Relaxed structures: SnGe2SiO8

In SnGe2SiO8, a fraction x of the Sn atoms was replaced by Hf. Every composition used one cell of 24 atoms with 2 of these sites, and the atoms and the lattice relaxed.

SnGe2SiO8 (Pm), relaxed in PBE (CP2K):
{"group": "Pm", "cell": {"a": 4.501, "b": 2.971, "c": 9.092, "beta": 90.84}, "sites": [["Ge", "1a", 0.0006, 0, 0.4884], ["Ge", "1b", 0.4989, 0.5, 0.2419], ["O", "1a", 0.2903, 0, 0.6499], ["O", "1a", 0.2919, 0, 0.1474], ["O", "1a", 0.6871, 0, 0.338], ["O", "1a", 0.7283, 0, 0.8658], ["O", "1b", 0.1772, 0.5, 0.9246], ["O", "1b", 0.1955, 0.5, 0.3947], ["O", "1b", 0.8131, 0.5, 0.0975], ["O", "1b", 0.8134, 0.5, 0.5828], ["Si", "1a", 0.0008, 0, 0.0107], ["Sn", "1b", 0.5028, 0.5, 0.7584]]}

HfSnGe4Si2O16 (Cm), relaxed in r2SCAN (VASP):
{"group": "Cm", "cell": {"a": 8.889, "b": 5.819, "c": 9.963, "beta": 115.96}, "sites": [["Ge", "2a", 0.1218, 0, 0.243], ["Ge", "2a", 0.1227, 0.5, 0.2433], ["Ge", "4b", 0.4941, 0.2487, 0.4871], ["Hf", "2a", 0.3781, 0.5, 0.756], ["O", "2a", 0.1202, 0.5, 0.9235], ["O", "2a", 0.1213, 0, 0.9241], ["O", "2a", 0.1367, 0.5, 0.5821], ["O", "2a", 0.1368, 0, 0.5838], ["O", "2a", 0.3487, 0, 0.3914], ["O", "2a", 0.3502, 0.5, 0.3929], ["O", "2a", 0.3923, 0.5, 0.1007], ["O", "2a", 0.3941, 0, 0.1014], ["O", "4b", 0.077, 0.2501, 0.3404], ["O", "4b", 0.1757, 0.2497, 0.1476], ["O", "4b", 0.3183, 0.2519, 0.8678], ["O", "4b", 0.43, 0.25, 0.6452], ["Si", "4b", 0.2551, 0.2485, 0.0119], ["Sn", "2a", 0.3767, 0, 0.7581]]}

HfSnGe4Si2O16 (Cm), relaxed in PBEsol (VASP):
{"group": "Cm", "cell": {"a": 8.912, "b": 5.829, "c": 9.992, "beta": 116.02}, "sites": [["Ge", "2a", 0.1215, 0, 0.243], ["Ge", "2a", 0.1226, 0.5, 0.2431], ["Ge", "4b", 0.4943, 0.2484, 0.4871], ["Hf", "2a", 0.3783, 0.5, 0.756], ["O", "2a", 0.1202, 0.5, 0.9239], ["O", "2a", 0.121, 0, 0.9239], ["O", "2a", 0.137, 0, 0.5835], ["O", "2a", 0.1372, 0.5, 0.5823], ["O", "2a", 0.349, 0, 0.3915], ["O", "2a", 0.3508, 0.5, 0.3929], ["O", "2a", 0.3916, 0.5, 0.1006], ["O", "2a", 0.3936, 0, 0.1011], ["O", "4b", 0.0774, 0.2502, 0.3404], ["O", "4b", 0.1753, 0.2495, 0.1476], ["O", "4b", 0.318, 0.2531, 0.8674], ["O", "4b", 0.4303, 0.2507, 0.6455], ["Si", "4b", 0.2549, 0.2483, 0.0119], ["Sn", "2a", 0.3768, 0, 0.7583]]}

HfSnGe4Si2O16 (Cm), relaxed in PBE (CP2K):
{"group": "Cm", "cell": {"a": 9.03, "b": 5.912, "c": 10.112, "beta": 115.9}, "sites": [["Ge", "2a", 0.1206, 0, 0.2417], ["Ge", "2a", 0.1221, 0.5, 0.2417], ["Ge", "4b", 0.4945, 0.2483, 0.4881], ["Hf", "2a", 0.3787, 0.5, 0.757], ["O", "2a", 0.1212, 0, 0.9229], ["O", "2a", 0.1216, 0.5, 0.9245], ["O", "2a", 0.1363, 0, 0.5836], ["O", "2a", 0.1374, 0.5, 0.5842], ["O", "2a", 0.3501, 0, 0.393], ["O", "2a", 0.3518, 0.5, 0.3936], ["O", "2a", 0.3902, 0.5, 0.0993], ["O", "2a", 0.3919, 0, 0.0987], ["O", "4b", 0.078, 0.2506, 0.3394], ["O", "4b", 0.1758, 0.2491, 0.1464], ["O", "4b", 0.3182, 0.255, 0.8672], ["O", "4b", 0.4293, 0.2532, 0.6483], ["Si", "4b", 0.2546, 0.2482, 0.0107], ["Sn", "2a", 0.3773, 0, 0.7597]]}

HfGe2SiO8 (Pm), relaxed in PBE (CP2K):
{"group": "Pm", "cell": {"a": 4.514, "b": 2.959, "c": 9.082, "beta": 90.74}, "sites": [["Ge", "1a", 0.9992, 0, 0.4881], ["Ge", "1b", 0.4988, 0.5, 0.2415], ["Hf", "1b", 0.502, 0.5, 0.7584], ["O", "1a", 0.2944, 0, 0.1458], ["O", "1a", 0.2945, 0, 0.6493], ["O", "1a", 0.6826, 0, 0.34], ["O", "1a", 0.7281, 0, 0.8667], ["O", "1b", 0.181, 0.5, 0.9225], ["O", "1b", 0.1917, 0.5, 0.393], ["O", "1b", 0.8113, 0.5, 0.585], ["O", "1b", 0.8161, 0.5, 0.0994], ["Si", "1a", 0.0003, 0, 0.0103]]}
